Relaxed structures: MnFeGe

In MnFeGe, a fraction x of the Fe atoms was replaced by Ni. Every composition used one cell of 12 atoms with 4 of these sites, and the atoms and the lattice relaxed.

MnFeGe (Cmcm), spin-polarized, relaxed in PBEsol:
{"group": "Cmcm", "cell": {"a": 4.042, "b": 6.999, "c": 4.951}, "sites": [["Fe", "4c", 0, 0.3333, 0.75], ["Ge", "4c", 0, 0.3333, 0.25], ["Mn", "4a", 0, 0, 0]]}

Mn4Fe3NiGe4 (Imm2), spin-polarized, relaxed in r2SCAN (doubtful):
{"group": "Imm2", "cell": {"a": 4.095, "b": 10.756, "c": 7.166}, "sites": [["Fe", "2a", 0, 0, 0.685], ["Fe", "4d", 0, 0.2752, 0.3175], ["Ge", "2a", 0, 0, 0.3387], ["Ge", "2b", 0, 0.5, 0.3519], ["Ge", "4d", 0, 0.2489, 0.6559], ["Mn", "4d", 0, 0.1281, 0.0035], ["Mn", "4d", 0, 0.3755, 0.9962], ["Ni", "2b", 0, 0.5, 0.6782]]}

Mn2FeNiGe2 (Amm2), spin-polarized, relaxed in PBEsol:
{"group": "Amm2", "cell": {"a": 5.038, "b": 4.027, "c": 6.981}, "sites": [["Fe", "2a", 0, 0, 0.6668], ["Ge", "2a", 0, 0, 0.3335], ["Ge", "2b", 0.5, 0, 0.6664], ["Mn", "4c", 0.2442, 0, 0], ["Ni", "2b", 0.5, 0, 0.3332]]}

Mn2FeNiGe2 (Amm2), spin-polarized, relaxed in r2SCAN (doubtful):
{"group": "Amm2", "cell": {"a": 5.39, "b": 4.08, "c": 7.058}, "sites": [["Fe", "2b", 0.5, 0, 0.3334], ["Ge", "2a", 0, 0, 0.3331], ["Ge", "2b", 0.5, 0, 0.6668], ["Mn", "4c", 0.2562, 0, 0.0001], ["Ni", "2a", 0, 0, 0.6666]]}

Mn4FeNi3Ge4 (Imm2), spin-polarized, relaxed in r2SCAN (doubtful):
{"group": "Imm2", "cell": {"a": 4.095, "b": 10.916, "c": 7.026}, "sites": [["Fe", "2b", 0, 0.5, 0.3381], ["Ge", "2a", 0, 0, 0.6653], ["Ge", "2b", 0, 0.5, 0.6733], ["Ge", "4d", 0, 0.2483, 0.3311], ["Mn", "4d", 0, 0.1229, 0.989], ["Mn", "4d", 0, 0.3753, 0.0102], ["Ni", "2a", 0, 0, 0.3344], ["Ni", "4d", 0, 0.268, 0.6642]]}

MnNiGe (Cmcm), spin-polarized, relaxed in PBEsol:
{"group": "Cmcm", "cell": {"a": 4.008, "b": 6.94, "c": 5.162}, "sites": [["Ge", "4c", 0, 0.3333, 0.25], ["Mn", "4a", 0, 0, 0], ["Ni", "4c", 0, 0.3334, 0.75]]}

MnNiGe (Cmcm), spin-polarized, relaxed in r2SCAN (doubtful):
{"group": "Cmcm", "cell": {"a": 4.062, "b": 7.034, "c": 5.493}, "sites": [["Ge", "4c", 0, 0.3334, 0.25], ["Mn", "4a", 0, 0, 0], ["Ni", "4c", 0, 0.3332, 0.75]]}
